Relaxed structures: SrIrNiZn

One point defect at a time was put into SrIrNiZn: Zn vacancy; Sr vacancy; Ni interstitial. The perfect cell has 32 atoms. Its lattice was held, and the atoms relaxed.

SrIrNiZn (R3m), relaxed in PBEsol:
{"group": "R3m", "cell": {"a": 4.213, "c": 15.431}, "sites": [["Ir", "3a", 0, 0, 0.51], ["Ni", "3a", 0, 0, 0.1909], ["Sr", "3a", 0, 0, 0.0006], ["Zn", "3a", 0, 0, 0.8085]]}

SrIrNiZn (R3m), relaxed in r2SCAN+rVV10:
{"group": "R3m", "cell": {"a": 4.217, "c": 15.525}, "sites": [["Ir", "3a", 0, 0, 0.5093], ["Ni", "3a", 0, 0, 0.1906], ["Sr", "3a", 0, 0, 0.0008], ["Zn", "3a", 0, 0, 0.8092]]}

A neutral Zn vacancy in SrIrNiZn (R3m), 32-atom cell, relaxed in r2SCAN:
{"group": "R3m", "cell": {"a": 8.464, "c": 31.31}, "sites": [["Ir", "3a", 0, 0, 0.2457], ["Ir", "3a", 0, 0, 0.7453], ["Ir", "9b", 0.0009, 0.5005, 0.2445], ["Ir", "9b", 0.0066, 0.5033, 0.7445], ["Ni", "3a", 0, 0, 0.406], ["Ni", "3a", 0, 0, 0.9063], ["Ni", "9b", 0.0002, 0.5001, 0.9046], ["Ni", "9b", 0.1686, 0.3373, 0.7388], ["Sr", "3a", 0, 0, 0.0062], ["Sr", "3a", 0, 0, 0.4999], ["Sr", "9b", 0.0013, 0.5006, 0.9996], ["Sr", "9b", 0.1709, 0.3419, 0.8317], ["Zn", "3a", 0, 0, 0.5953], ["Zn", "9b", 0.0013, 0.5006, 0.0949], ["Zn", "9b", 0.0018, 0.5009, 0.5947]]}

A neutral Zn vacancy in SrIrNiZn (R3m), 32-atom cell, relaxed in PBEsol:
{"group": "R3m", "cell": {"a": 8.426, "c": 30.862}, "sites": [["Ir", "3a", 0, 0, 0.2458], ["Ir", "3a", 0, 0, 0.745], ["Ir", "9b", 0.0009, 0.5005, 0.2439], ["Ir", "9b", 0.007, 0.5035, 0.7442], ["Ni", "3a", 0, 0, 0.4057], ["Ni", "3a", 0, 0, 0.9056], ["Ni", "9b", 0.0002, 0.5001, 0.9043], ["Ni", "9b", 0.1684, 0.3368, 0.7383], ["Sr", "3a", 0, 0, 0.006], ["Sr", "3a", 0, 0, 0.5001], ["Sr", "9b", 0.0018, 0.5009, 0.9999], ["Sr", "9b", 0.1715, 0.343, 0.8317], ["Zn", "3a", 0, 0, 0.5962], ["Zn", "9b", 0.0016, 0.5008, 0.0957], ["Zn", "9b", 0.0022, 0.5011, 0.5955]]}

A neutral Zn vacancy in SrIrNiZn (R3m), 32-atom cell, relaxed in r2SCAN+rVV10:
{"group": "R3m", "cell": {"a": 8.434, "c": 31.05}, "sites": [["Ir", "3a", 0, 0, 0.2458], ["Ir", "3a", 0, 0, 0.7453], ["Ir", "9b", 0.0009, 0.5004, 0.2444], ["Ir", "9b", 0.0069, 0.5035, 0.7445], ["Ni", "3a", 0, 0, 0.4059], ["Ni", "3a", 0, 0, 0.9058], ["Ni", "9b", 0.0002, 0.5001, 0.9044], ["Ni", "9b", 0.1686, 0.3371, 0.7385], ["Sr", "3a", 0, 0, 0.0057], ["Sr", "3a", 0, 0, 0.4999], ["Sr", "9b", 0.0014, 0.5007, 0.9997], ["Sr", "9b", 0.1714, 0.3427, 0.8316], ["Zn", "3a", 0, 0, 0.5958], ["Zn", "9b", 0.0014, 0.5007, 0.0953], ["Zn", "9b", 0.0019, 0.501, 0.5951]]}

A neutral Sr vacancy in SrIrNiZn (R3m), 32-atom cell, relaxed in r2SCAN:
{"group": "R3m", "cell": {"a": 8.464, "c": 31.31}, "sites": [["Ir", "3a", 0, 0, 0.2511], ["Ir", "3a", 0, 0, 0.7437], ["Ir", "9b", 0.0017, 0.5008, 0.241], ["Ir", "9b", 0.1671, 0.3341, 0.0813], ["Ni", "3a", 0, 0, 0.4064], ["Ni", "3a", 0, 0, 0.9054], ["Ni", "9b", 0.001, 0.5005, 0.4071], ["Ni", "9b", 0.0015, 0.5007, 0.9068], ["Sr", "3a", 0, 0, 0.5001], ["Sr", "9b", 0.0029, 0.5014, 0.0016], ["Sr", "9b", 0.1713, 0.3426, 0.8336], ["Zn", "3a", 0, 0, 0.0621], ["Zn", "3a", 0, 0, 0.5955], ["Zn", "9b", 0.0092, 0.5046, 0.5968], ["Zn", "9b", 0.1676, 0.3351, 0.4306]]}

A neutral Sr vacancy in SrIrNiZn (R3m), 32-atom cell, relaxed in PBEsol:
{"group": "R3m", "cell": {"a": 8.426, "c": 30.862}, "sites": [["Ir", "3a", 0, 0, 0.2513], ["Ir", "3a", 0, 0, 0.7432], ["Ir", "9b", 0.0016, 0.5008, 0.2405], ["Ir", "9b", 0.1669, 0.3338, 0.0811], ["Ni", "3a", 0, 0, 0.4062], ["Ni", "3a", 0, 0, 0.9047], ["Ni", "9b", 0.0008, 0.5004, 0.4067], ["Ni", "9b", 0.0016, 0.5008, 0.9065], ["Sr", "3a", 0, 0, 0.5003], ["Sr", "9b", 0.0032, 0.5016, 0.0018], ["Sr", "9b", 0.1722, 0.3444, 0.8336], ["Zn", "3a", 0, 0, 0.0605], ["Zn", "3a", 0, 0, 0.5965], ["Zn", "9b", 0.0102, 0.5051, 0.5976], ["Zn", "9b", 0.1677, 0.3354, 0.4315]]}

A neutral Sr vacancy in SrIrNiZn (R3m), 32-atom cell, relaxed in r2SCAN+rVV10:
{"group": "R3m", "cell": {"a": 8.434, "c": 31.05}, "sites": [["Ir", "3a", 0, 0, 0.2511], ["Ir", "3a", 0, 0, 0.7441], ["Ir", "9b", 0.0018, 0.5009, 0.2412], ["Ir", "9b", 0.1667, 0.3334, 0.081], ["Ni", "3a", 0, 0, 0.4064], ["Ni", "3a", 0, 0, 0.9057], ["Ni", "9b", 0.0007, 0.5003, 0.4067], ["Ni", "9b", 0.0017, 0.5008, 0.9066], ["Sr", "3a", 0, 0, 0.5002], ["Sr", "9b", 0.0024, 0.5012, 0.0016], ["Sr", "9b", 0.1716, 0.3433, 0.8336], ["Zn", "3a", 0, 0, 0.0596], ["Zn", "3a", 0, 0, 0.5962], ["Zn", "9b", 0.0095, 0.5048, 0.5975], ["Zn", "9b", 0.1674, 0.3348, 0.431]]}

A neutral Ni interstitial in SrIrNiZn (R3m), 32-atom cell, relaxed in r2SCAN:
{"group": "R3m", "cell": {"a": 8.464, "c": 31.31}, "sites": [["Ir", "3a", 0, 0, 0.2367], ["Ir", "3a", 0, 0, 0.7471], ["Ir", "9b", 0.1676, 0.3353, 0.0789], ["Ir", "9b", 0.1687, 0.3374, 0.5807], ["Ni", "3a", 0, 0, 0.3129], ["Ni", "3a", 0, 0, 0.3936], ["Ni", "3a", 0, 0, 0.9079], ["Ni", "9b", 0, 0.5, 0.4074], ["Ni", "9b", 0.1672, 0.3345, 0.2371], ["Sr", "3a", 0, 0, 0.0016], ["Sr", "3a", 0, 0, 0.4962], ["Sr", "9b", 0.0054, 0.5027, 0.5014], ["Sr", "9b", 0.1827, 0.3653, 0.334], ["Zn", "3a", 0, 0, 0.0969], ["Zn", "3a", 0, 0, 0.5906], ["Zn", "9b", 0.0031, 0.5016, 0.0952], ["Zn", "9b", 0.172, 0.344, 0.9325]]}

A neutral Ni interstitial in SrIrNiZn (R3m), 32-atom cell, relaxed in PBEsol:
{"group": "R3m", "cell": {"a": 8.426, "c": 30.862}, "sites": [["Ir", "3a", 0, 0, 0.2348], ["Ir", "3a", 0, 0, 0.7476], ["Ir", "9b", 0.1676, 0.3353, 0.0778], ["Ir", "9b", 0.1689, 0.3378, 0.5805], ["Ni", "3a", 0, 0, 0.3123], ["Ni", "3a", 0, 0, 0.3935], ["Ni", "3a", 0, 0, 0.9077], ["Ni", "9b", 0.1669, 0.3338, 0.7402], ["Ni", "9b", 0.1672, 0.3344, 0.2369], ["Sr", "3a", 0, 0, 0.0017], ["Sr", "3a", 0, 0, 0.4966], ["Sr", "9b", 0.0072, 0.5036, 0.5015], ["Sr", "9b", 0.1831, 0.3662, 0.3342], ["Zn", "3a", 0, 0, 0.0981], ["Zn", "3a", 0, 0, 0.5914], ["Zn", "9b", 0.0035, 0.5018, 0.096], ["Zn", "9b", 0.173, 0.346, 0.9334]]}

A neutral Ni interstitial in SrIrNiZn (R3m), 32-atom cell, relaxed in r2SCAN+rVV10:
{"group": "R3m", "cell": {"a": 8.434, "c": 31.05}, "sites": [["Ir", "3a", 0, 0, 0.2357], ["Ir", "3a", 0, 0, 0.7475], ["Ir", "9b", 0.1676, 0.3353, 0.0786], ["Ir", "9b", 0.1688, 0.3376, 0.5808], ["Ni", "3a", 0, 0, 0.3126], ["Ni", "3a", 0, 0, 0.3934], ["Ni", "3a", 0, 0, 0.9078], ["Ni", "9b", 0.1667, 0.3335, 0.7404], ["Ni", "9b", 0.1672, 0.3345, 0.2369], ["Sr", "3a", 0, 0, 0.0016], ["Sr", "3a", 0, 0, 0.4964], ["Sr", "9b", 0.0065, 0.5033, 0.5013], ["Sr", "9b", 0.183, 0.366, 0.334], ["Zn", "3a", 0, 0, 0.0976], ["Zn", "3a", 0, 0, 0.591], ["Zn", "9b", 0.0034, 0.5017, 0.0956], ["Zn", "9b", 0.1725, 0.3451, 0.933]]}
